Relaxed structures: Ag2H2PCl

In Ag2H2PCl, every Ag atom was replaced by Li, Na or Au. Each began in the structure of Ag2H2PCl, and the atoms and the lattice relaxed within its symmetry.

Ag2H2PCl (Pm), unstable to distortion according to a learned potential, relaxed in PBE+D3(BJ) (GPAW):
{"group": "Pm", "cell": {"a": 3.761, "b": 4.585, "c": 6.239, "beta": 101.81}, "sites": [["Ag", "1a", 0.5207, 0, 0.7697], ["Ag", "1b", 0.0793, 0.5, 0.0746], ["Cl", "1a", 0.8901, 0, 0.2953], ["H", "1a", 0.16, 0, 0.4875], ["H", "1b", 0.9981, 0.5, 0.6172], ["P", "1b", 0.3518, 0.5, 0.7557]]}

Au2H2PCl (Pm), held on the lattice of Ag2H2PCl, relaxed in PBE+D3(BJ) (GPAW):
{"group": "Pm", "cell": {"a": 3.761, "b": 4.585, "c": 6.239, "beta": 101.81}, "sites": [["Au", "1a", 0.5002, 0, 0.7608], ["Au", "1b", 0.1027, 0.5, 0.074], ["Cl", "1a", 0.8774, 0, 0.3001], ["H", "1a", 0.1597, 0, 0.4927], ["H", "1b", 0.012, 0.5, 0.6078], ["P", "1b", 0.348, 0.5, 0.7645]]}
